Crystal record: WPt9In2 (P4/mmm)

The starting structure is a calculated one from the Alexandria database (agm005841202).

Structure relaxed by r2SCAN in our DFT code. Also run on that structure: the hybrid HSE06 (our DFT code). Relaxed separately: PBEsol (our DFT code) and the machine-learned potential PET-MAD-S 1.6.

Computing times, on virtual CPUs of a shared AMD EPYC server
Method | k-points | One run
r2SCAN (our DFT code) | 8×8×3 | 50 s on 1 CPU
r2SCAN (VASP) | 8×8×3 | not given
PBEsol (our DFT code) | 8×8×3 | 50 s on 1 CPU
r2SCAN-L (VASP) | 8×8×3 | not given
r2SCAN+SOC (our DFT code) | 8×8×3 | 66 s on 2 CPUs
HSE06 (our DFT code) | 8×8×3 | 70 s on 8 CPUs
HSE12s (our DFT code) | 8×8×3 | 50 s on 8 CPUs
PET-MAD-S 1.6 | n/a | under 1 s on 1 CPU
One run is the wall time to compute the 12-atom cell from scratch, at fixed geometry with those k-points, plus any analysis of its bands, orbitals and charges, which differs between methods.

HSE06 tends to make a metal's bands too wide and its moments too large, so a GGA is often nearer to measurement. The density of states is a broadened average over interpolated bands, and can be 20% or more from the value at the Fermi level itself.

The crystal is tetragonal (P4/mmm). Its primitive cell in extended XYZ format, in Å:
12
Lattice="3.9883 0 0 0 3.9883 0 0 0 11.9936" pbc="T T T"
In 0 0 4.02
In 0 0 7.974
W 0 0 0
Pt 1.994 1.994 0
Pt 0 1.994 5.997
Pt 1.994 0 5.997
Pt 1.994 1.994 3.937
Pt 1.994 1.994 8.056
Pt 0 1.994 1.87
Pt 0 1.994 10.123
Pt 1.994 0 1.87
Pt 1.994 0 10.123

Method | Formation energy (eV/atom) | Bulk modulus (GPa) | Density of states within 0.4 eV of E_F (states/eV per atom) | Shear modulus (GPa)
r2SCAN | −0.395 | n/a | 0.49 | n/a
PBEsol | −0.365 | 245 | 0.52 | 87
PET-MAD-S 1.6 | −0.383 | 186 | n/a | 76
HSE06 | n/a | n/a | 0.34 | n/a

At 0 K, PBEsol finds no imaginary vibration at the zone centre.